Relaxed structures: AuBiO2

The outermost plane of Bi on both faces of a (001) film of AuBiO2 was replaced by As, Y or Sb. The film has 16 atoms in its cell. They relaxed, at the in-plane lattice that an earlier step gave it.

A (001) film of AuBiO2, about 12 Å thick (on the ordered crystal's own axes), relaxed in PBEsol:
16
Lattice="6.3995 0 0 0 3.6257 0 0 0 22.5773" pbc="T T F"
O 5.199 2.719 6.535
Bi 3.887 0.906 6.795
Au 0.683 2.719 7.208
O 2.604 2.719 7.814
O 4.419 0.906 8.873
Au 6.349 0.906 9.446
Bi 3.172 2.719 9.966
O 1.823 0.906 10.184
O 2.151 2.719 12.393
Bi 0.802 0.906 12.611
Au 4.025 2.719 13.131
O 5.954 2.719 13.704
O 1.37 0.906 14.763
Au 3.291 0.906 15.369
Bi 0.087 2.719 15.782
O 5.174 0.906 16.042

A (001) film of AuBiO2, about 12 Å thick (on the ordered crystal's own axes), with As for the outermost Bi, relaxed in PBEsol:
16
Lattice="6.3995 0 0 0 3.6257 0 0 0 22.5085" pbc="T T F"
O 5.161 2.719 6.775
As 4.116 0.906 7.012
Au 0.723 2.719 7.253
O 2.677 2.719 7.744
O 4.458 0.906 8.784
Au 6.393 0.906 9.41
Bi 3.155 2.719 9.884
O 1.856 0.906 10.172
O 2.118 2.719 12.337
Bi 0.819 0.906 12.624
Au 3.98 2.719 13.099
O 5.915 2.719 13.724
O 1.297 0.906 14.764
Au 3.251 0.906 15.256
As 6.258 2.719 15.496
O 5.213 0.906 15.734

A (001) film of AuBiO2, about 12 Å thick (on the ordered crystal's own axes), with Y for the outermost Bi, relaxed in PBEsol:
16
Lattice="6.3995 0 0 0 3.6257 0 0 0 22.5085" pbc="T T F"
O 5.183 2.719 6.415
Y 4.079 0.906 6.949
Au 0.696 2.719 7.079
O 2.662 2.719 7.639
O 4.435 0.906 9.022
Au 6.356 0.906 9.499
Bi 3.14 2.719 9.91
O 1.828 0.906 10.149
O 2.146 2.719 12.36
Bi 0.834 0.906 12.599
Au 4.018 2.719 13.01
O 5.939 2.719 13.486
O 1.312 0.906 14.869
Au 3.279 0.906 15.429
Y 6.294 2.719 15.56
O 5.19 0.906 16.094

A (001) film of AuBiO2, about 12 Å thick (on the ordered crystal's own axes), with Sb for the outermost Bi, relaxed in PBEsol:
16
Lattice="6.3995 0 0 0 3.6257 0 0 0 22.5085" pbc="T T F"
O 5.181 2.719 6.67
Sb 3.969 0.906 6.846
Au 0.712 2.719 7.228
O 2.66 2.719 7.76
O 4.425 0.906 8.82
Au 6.359 0.906 9.415
Bi 3.174 2.719 9.925
O 1.834 0.906 10.155
O 2.14 2.719 12.354
Bi 0.8 0.906 12.584
Au 4.015 2.719 13.093
O 5.948 2.719 13.688
O 1.314 0.906 14.748
Au 3.262 0.906 15.281
Sb 0.005 2.719 15.663
O 5.193 0.906 15.839
